Relaxed structures: Sn2PtS3Se3

A uniaxial stress strained Sn2PtS3Se3 along [1-100]. Positive strain is tensile. Indices refer to the conventional cell of the ordered crystal (P3m1). The atoms and the rest of the lattice relaxed, so that the only stress is the imposed one.

Sn2PtS3Se3 (P3m1), relaxed in HSE06+D3 (VASP):
{"group": "P3m1", "cell": {"a": 3.687, "c": 17.74}, "sites": [["Pt", "1a", 0, 0, 0.0083], ["S", "1b", "1/3", "2/3", 0.0733], ["S", "1c", "2/3", "1/3", 0.2363], ["S", "1c", "2/3", "1/3", 0.5891], ["Se", "1b", "1/3", "2/3", 0.4077], ["Se", "1b", "1/3", "2/3", 0.7607], ["Se", "1c", "2/3", "1/3", 0.9365], ["Sn", "1a", 0, 0, 0.3175], ["Sn", "1a", 0, 0, 0.6704]]}

Sn2PtS3Se3 (P3m1), relaxed in rev-vdW-DF2 (VASP):
{"group": "P3m1", "cell": {"a": 3.74, "c": 16.982}, "sites": [["Pt", "1a", 0, 0, 0.0104], ["S", "1b", "1/3", "2/3", 0.0789], ["S", "1c", "2/3", "1/3", 0.2284], ["S", "1c", "2/3", "1/3", 0.5837], ["Se", "1b", "1/3", "2/3", 0.4113], ["Se", "1b", "1/3", "2/3", 0.7671], ["Se", "1c", "2/3", "1/3", 0.9343], ["Sn", "1a", 0, 0, 0.3151], ["Sn", "1a", 0, 0, 0.6706]]}

Sn2PtS3Se3 (P3m1), -1% uniaxial strain along [1-100], relaxed in HSE06+D3 (VASP):
{"group": "Cm", "cell": {"a": 6.322, "b": 3.695, "c": 17.817, "beta": 90.22}, "sites": [["Pt", "2a", 0.0004, 0, 0.9917], ["S", "2a", 0.1666, 0.5, 0.4111], ["S", "2a", 0.1676, 0.5, 0.7633], ["S", "2a", 0.3341, 0, 0.9266], ["Se", "2a", 0.1665, 0.5, 0.0636], ["Se", "2a", 0.3322, 0, 0.2397], ["Se", "2a", 0.3332, 0, 0.592], ["Sn", "2a", 0.0003, 0, 0.6821], ["Sn", "2a", 0.4992, 0.5, 0.3299]]}

Sn2PtS3Se3 (P3m1), -1% uniaxial strain along [1-100], relaxed in rev-vdW-DF2 (VASP):
{"group": "Cm", "cell": {"a": 6.414, "b": 3.749, "c": 17.071, "beta": 90.26}, "sites": [["Pt", "2a", 0.0005, 0, 0.9896], ["S", "2a", 0.1662, 0.5, 0.4163], ["S", "2a", 0.1677, 0.5, 0.7711], ["S", "2a", 0.334, 0, 0.9211], ["Se", "2a", 0.1667, 0.5, 0.0658], ["Se", "2a", 0.332, 0, 0.2333], ["Se", "2a", 0.3335, 0, 0.5886], ["Sn", "2a", 0.0005, 0, 0.6845], ["Sn", "2a", 0.4989, 0.5, 0.3296]]}

Sn2PtS3Se3 (P3m1), -1% uniaxial strain along [1-100], relaxed in r2SCAN+D3(BJ) (VASP):
{"group": "Cm", "cell": {"a": 6.349, "b": 3.712, "c": 17.495, "beta": 90.24}, "sites": [["Pt", "2a", 0.0004, 0, 0.9903], ["S", "2a", 0.1666, 0.5, 0.4143], ["S", "2a", 0.1677, 0.5, 0.7656], ["S", "2a", 0.3339, 0, 0.9232], ["Se", "2a", 0.1666, 0.5, 0.0645], ["Se", "2a", 0.3321, 0, 0.2386], ["Se", "2a", 0.3333, 0, 0.5901], ["Sn", "2a", 0.0003, 0, 0.6823], ["Sn", "2a", 0.4992, 0.5, 0.331]]}

Sn2PtS3Se3 (P3m1), -0.5% uniaxial strain along [1-100], relaxed in HSE06+D3 (VASP):
{"group": "Cm", "cell": {"a": 6.354, "b": 3.691, "c": 17.78, "beta": 90.1}, "sites": [["Pt", "2a", 0.0003, 0, 0.9917], ["S", "2a", 0.1666, 0.5, 0.411], ["S", "2a", 0.167, 0.5, 0.7635], ["S", "2a", 0.3338, 0, 0.9267], ["Se", "2a", 0.1667, 0.5, 0.0636], ["Se", "2a", 0.3328, 0, 0.2395], ["Se", "2a", 0.3331, 0, 0.5922], ["Sn", "2a", 0.4996, 0.5, 0.3297], ["Sn", "2a", 0.5, 0.5, 0.6823]]}

Sn2PtS3Se3 (P3m1), -0.5% uniaxial strain along [1-100], relaxed in rev-vdW-DF2 (VASP):
{"group": "Cm", "cell": {"a": 6.446, "b": 3.745, "c": 17.027, "beta": 90.13}, "sites": [["Pt", "2a", 0.0002, 0, 0.9896], ["S", "2a", 0.1665, 0.5, 0.4163], ["S", "2a", 0.1672, 0.5, 0.7713], ["S", "2a", 0.3336, 0, 0.9211], ["Se", "2a", 0.1667, 0.5, 0.0657], ["Se", "2a", 0.3327, 0, 0.2331], ["Se", "2a", 0.3334, 0, 0.5886], ["Sn", "2a", 0.0002, 0, 0.6847], ["Sn", "2a", 0.4995, 0.5, 0.3295]]}

Sn2PtS3Se3 (P3m1), -0.5% uniaxial strain along [1-100], relaxed in r2SCAN+D3(BJ) (VASP):
{"group": "Cm", "cell": {"a": 6.382, "b": 3.707, "c": 17.457, "beta": 90.12}, "sites": [["Pt", "2a", 0.0003, 0, 0.9904], ["S", "2a", 0.1667, 0.5, 0.4142], ["S", "2a", 0.167, 0.5, 0.7657], ["S", "2a", 0.3337, 0, 0.9233], ["Se", "2a", 0.1667, 0.5, 0.0645], ["Se", "2a", 0.3328, 0, 0.2384], ["Se", "2a", 0.3331, 0, 0.5901], ["Sn", "2a", 0, 0, 0.6825], ["Sn", "2a", 0.4996, 0.5, 0.3308]]}

Sn2PtS3Se3 (P3m1), +0.5% uniaxial strain along [1-100], relaxed in HSE06+D3 (VASP):
{"group": "Cm", "cell": {"a": 6.418, "b": 3.682, "c": 17.704, "beta": 90.09}, "sites": [["Pt", "2a", 0.0002, 0, 0.9918], ["S", "2a", 0.1671, 0.5, 0.9269], ["S", "2a", 0.3329, 0, 0.4107], ["S", "2a", 0.3341, 0, 0.7638], ["Se", "2a", 0.1658, 0.5, 0.239], ["Se", "2a", 0.1669, 0.5, 0.5924], ["Se", "2a", 0.3332, 0, 0.0635], ["Sn", "2a", 0.0004, 0, 0.6826], ["Sn", "2a", 0.4992, 0.5, 0.3294]]}

Sn2PtS3Se3 (P3m1), +0.5% uniaxial strain along [1-100], relaxed in rev-vdW-DF2 (VASP):
{"group": "Cm", "cell": {"a": 6.511, "b": 3.736, "c": 16.925, "beta": 90.11}, "sites": [["Pt", "2a", 0.0003, 0, 0.9895], ["S", "2a", 0.167, 0.5, 0.9211], ["S", "2a", 0.3331, 0, 0.4162], ["S", "2a", 0.3338, 0, 0.772], ["Se", "2a", 0.1661, 0.5, 0.2325], ["Se", "2a", 0.1668, 0.5, 0.5888], ["Se", "2a", 0.3333, 0, 0.0656], ["Sn", "2a", 0.0002, 0, 0.6851], ["Sn", "2a", 0.4995, 0.5, 0.3292]]}

Sn2PtS3Se3 (P3m1), +0.5% uniaxial strain along [1-100], relaxed in r2SCAN+D3(BJ) (VASP):
{"group": "Cm", "cell": {"a": 6.446, "b": 3.698, "c": 17.38, "beta": 90.1}, "sites": [["Pt", "2a", 0.0003, 0, 0.9904], ["S", "2a", 0.1671, 0.5, 0.9235], ["S", "2a", 0.333, 0, 0.4141], ["S", "2a", 0.334, 0, 0.7661], ["Se", "2a", 0.1658, 0.5, 0.238], ["Se", "2a", 0.1669, 0.5, 0.5903], ["Se", "2a", 0.3333, 0, 0.0644], ["Sn", "2a", 0.0004, 0, 0.6827], ["Sn", "2a", 0.4993, 0.5, 0.3306]]}

Sn2PtS3Se3 (P3m1), +1% uniaxial strain along [1-100], relaxed in HSE06+D3 (VASP):
{"group": "Cm", "cell": {"a": 6.449, "b": 3.678, "c": 17.663, "beta": 90.17}, "sites": [["Pt", "2a", 0.0004, 0, 0.9918], ["S", "2a", 0.1675, 0.5, 0.927], ["S", "2a", 0.3326, 0, 0.4106], ["S", "2a", 0.3348, 0, 0.764], ["Se", "2a", 0.165, 0.5, 0.2388], ["Se", "2a", 0.1672, 0.5, 0.5924], ["Se", "2a", 0.333, 0, 0.0634], ["Sn", "2a", 0.0008, 0, 0.6827], ["Sn", "2a", 0.4986, 0.5, 0.3292]]}

Sn2PtS3Se3 (P3m1), +1% uniaxial strain along [1-100], relaxed in rev-vdW-DF2 (VASP):
{"group": "Cm", "cell": {"a": 6.543, "b": 3.733, "c": 16.861, "beta": 90.22}, "sites": [["Pt", "2a", 0.0006, 0, 0.9895], ["S", "2a", 0.1674, 0.5, 0.921], ["S", "2a", 0.3328, 0, 0.4162], ["S", "2a", 0.3343, 0, 0.7725], ["Se", "2a", 0.1654, 0.5, 0.232], ["Se", "2a", 0.1669, 0.5, 0.5888], ["Se", "2a", 0.3334, 0, 0.0656], ["Sn", "2a", 0.0004, 0, 0.6854], ["Sn", "2a", 0.499, 0.5, 0.329]]}

Sn2PtS3Se3 (P3m1), +1% uniaxial strain along [1-100], relaxed in r2SCAN+D3(BJ) (VASP):
{"group": "Cm", "cell": {"a": 6.478, "b": 3.694, "c": 17.339, "beta": 90.19}, "sites": [["Pt", "2a", 0.0006, 0, 0.9904], ["S", "2a", 0.1675, 0.5, 0.9235], ["S", "2a", 0.3327, 0, 0.414], ["S", "2a", 0.3346, 0, 0.7663], ["Se", "2a", 0.1651, 0.5, 0.2378], ["Se", "2a", 0.167, 0.5, 0.5903], ["Se", "2a", 0.3333, 0, 0.0643], ["Sn", "2a", 0.0007, 0, 0.6829], ["Sn", "2a", 0.4987, 0.5, 0.3304]]}

Sn2PtS3Se3 (P3m1), +1% uniaxial strain along [1-100], other dimensions held, relaxed in HSE06+D3 (VASP):
{"group": "Cm", "cell": {"a": 6.449, "b": 3.687, "c": 17.741, "beta": 90.0}, "sites": [["Pt", "2a", 0.0004, 0, 0.9917], ["S", "2a", 0.1678, 0.5, 0.9273], ["S", "2a", 0.3318, 0, 0.4099], ["S", "2a", 0.3345, 0, 0.7639], ["Se", "2a", 0.1653, 0.5, 0.239], ["Se", "2a", 0.1681, 0.5, 0.5932], ["Se", "2a", 0.3327, 0, 0.063], ["Sn", "2a", 0.0011, 0, 0.6831], ["Sn", "2a", 0.4983, 0.5, 0.3289]]}

Sn2PtS3Se3 (P3m1), +1% uniaxial strain along [1-100], other dimensions held, relaxed in rev-vdW-DF2 (VASP):
{"group": "Cm", "cell": {"a": 6.543, "b": 3.74, "c": 16.982, "beta": 90.0}, "sites": [["Pt", "2a", 0.0002, 0, 0.9895], ["S", "2a", 0.1675, 0.5, 0.9215], ["S", "2a", 0.3325, 0, 0.4156], ["S", "2a", 0.3338, 0, 0.7718], ["Se", "2a", 0.1663, 0.5, 0.2328], ["Se", "2a", 0.1675, 0.5, 0.5894], ["Se", "2a", 0.3326, 0, 0.0651], ["Sn", "2a", 0.0004, 0, 0.6853], ["Sn", "2a", 0.4992, 0.5, 0.329]]}

Sn2PtS3Se3 (P3m1), +1% uniaxial strain along [1-100], other dimensions held, relaxed in r2SCAN+D3(BJ) (VASP):
{"group": "Cm", "cell": {"a": 6.478, "b": 3.703, "c": 17.419, "beta": 90.0}, "sites": [["Pt", "2a", 0.0003, 0, 0.9903], ["S", "2a", 0.1676, 0.5, 0.9238], ["S", "2a", 0.332, 0, 0.4136], ["S", "2a", 0.3344, 0, 0.7659], ["Se", "2a", 0.1656, 0.5, 0.2383], ["Se", "2a", 0.1679, 0.5, 0.5908], ["Se", "2a", 0.3326, 0, 0.0638], ["Sn", "2a", 0.001, 0, 0.6829], ["Sn", "2a", 0.4986, 0.5, 0.3305]]}
